Sr2Ir2ZnCd3 (Pm)

This crystal was modelled from SrIrZn2 (R3m) by replacing 75% of the Zn by Cd in an ordered pattern.

The DFT code relaxed the cell in r2SCAN, with the DFT code's soft PAW datasets, plane waves to 500 eV, Gaussian smearing of 0.1 eV. A copy was also relaxed with the hybrid HSE06 and PBEsol.

Computing times, on virtual CPUs of a shared AMD EPYC server
Method | k-points | One run
r2SCAN | 11×9×7 | 3.9 min on 2 CPUs
PBEsol | 11×9×7 | 2.5 min on 2 CPUs
r2SCAN+rVV10 | 11×9×7 | 2.4 min on 2 CPUs
HSE06 | 9×7×6 | 1.9 min on 12 CPUs
One run is the wall time to compute the 8-atom cell from scratch, at fixed geometry with those k-points, plus any analysis of its bands, orbitals and charges, which differs between methods.

HSE06 tends to make a metal's bands too wide and its moments too large, so a GGA is often nearer to measurement. The density of states is a broadened average over interpolated bands, and can be 20% or more from the value at the Fermi level itself.

data_Sr2Ir2ZnCd3
_symmetry_space_group_name_H-M 'Pm'
_symmetry_Int_Tables_number 6
_cell_length_a 6.07
_cell_length_b 4.538
_cell_length_c 7.584
_cell_angle_alpha 90
_cell_angle_beta 109.71
_cell_angle_gamma 90
loop_
_atom_site_label
_atom_site_fract_x
_atom_site_fract_y
_atom_site_fract_z
Cd1 0.5766 0.5 0.9617
Zn1 0.0591 0 0.4676
Cd2 0.6109 0 0.2028
Cd3 0.0874 0.5 0.6992
Sr1 0.0164 0 0.0146
Sr2 0.4834 0.5 0.4957
Ir1 0.3657 0 0.7924
Ir2 0.9025 0.5 0.3149

At 0 K, r2SCAN finds no imaginary vibration at the zone centre.

Property | Method and value
Formation energy (eV/atom) | r2SCAN gives −0.207, HSE06 gives −0.167, PBEsol gives −0.120
Volume per atom (Å³) | r2SCAN gives 24.58, HSE06 gives 24.95, PBEsol gives 23.86
Bulk modulus (GPa) | PBEsol gives 57
Density of states within 0.4 eV of E_F (states/eV per atom) | r2SCAN gives 0.47, HSE06 gives 0.41, PBEsol gives 0.50
Shear modulus (GPa) | PBEsol gives 22
Debye temperature from elasticity (K) | PBEsol gives 189

It has no band gap in r2SCAN. It has none in HSE06 either.